Relaxed structures: LaPtPdIn2

In LaPtPdIn2, every Pd atom was replaced by Ni, Cu or Au. Each began in the structure of LaPtPdIn2, and the atoms and the lattice relaxed within its symmetry.

LaPtPdIn2 (P4/nmm), relaxed in PBEsol (VASP):
{"group": "P4/nmm", "origin": 2, "cell": {"a": 4.26, "c": 12.129}, "sites": [["In", "2b", 0.25, 0.75, 0.5], ["In", "2c", 0.25, 0.25, 0.1309], ["La", "2c", 0.25, 0.25, 0.7384], ["Pd", "2a", 0.25, 0.75, 0], ["Pt", "2c", 0.25, 0.25, 0.3505]]}

LaPtNiIn2 (P4/nmm), held on the lattice of LaPtPdIn2, relaxed in PBEsol (VASP):
{"group": "P4/nmm", "origin": 2, "cell": {"a": 4.26, "c": 12.129}, "sites": [["In", "2b", 0.25, 0.75, 0.5], ["In", "2c", 0.25, 0.25, 0.1176], ["La", "2c", 0.25, 0.25, 0.7482], ["Ni", "2a", 0.25, 0.75, 0], ["Pt", "2c", 0.25, 0.25, 0.3446]]}
